Relaxed structures: RuPtCuAl6

In RuPtCuAl6, a fraction x of the Cu atoms was replaced by Ag. Every composition used one cell of 18 atoms with 2 of these sites, and the atoms and the lattice relaxed.

Ru2Pt2CuAgAl12 (I4mm), unstable to distortion according to a learned potential, relaxed in PBEsol (GPAW):
{"group": "I4mm", "cell": {"a": 6.016, "c": 17.115}, "sites": [["Ag", "2a", 0, 0, 0.3315], ["Al", "8c", 0.2378, 0.2378, 0.7499], ["Al", "8c", 0.2426, 0.2426, 0.9202], ["Al", "8c", 0.2488, 0.2488, 0.5798], ["Cu", "2a", 0, 0, 0.8403], ["Pt", "2a", 0, 0, 0.1725], ["Pt", "2a", 0, 0, 0.6593], ["Ru", "2a", 0, 0, 0.0064], ["Ru", "2a", 0, 0, 0.4908]]}

RuPtAgAl6 (P4mm), relaxed in r2SCAN (VASP):
{"group": "P4mm", "cell": {"a": 4.313, "c": 8.558}, "sites": [["Ag", "1a", 0, 0, 0.6682], ["Al", "2c", 0, 0.5, 0.1608], ["Al", "2c", 0, 0.5, 0.4912], ["Al", "2c", 0, 0.5, 0.848], ["Pt", "1a", 0, 0, 0.333], ["Ru", "1a", 0, 0, 0.9988]]}

RuPtAgAl6 (P4mm), relaxed in PBEsol (GPAW):
{"group": "P4mm", "cell": {"a": 4.312, "c": 8.531}, "sites": [["Ag", "1b", 0.5, 0.5, 0.668], ["Al", "2c", 0, 0.5, 0.161], ["Al", "2c", 0, 0.5, 0.4923], ["Al", "2c", 0, 0.5, 0.8467], ["Pt", "1b", 0.5, 0.5, 0.3333], ["Ru", "1b", 0.5, 0.5, 0.9988]]}
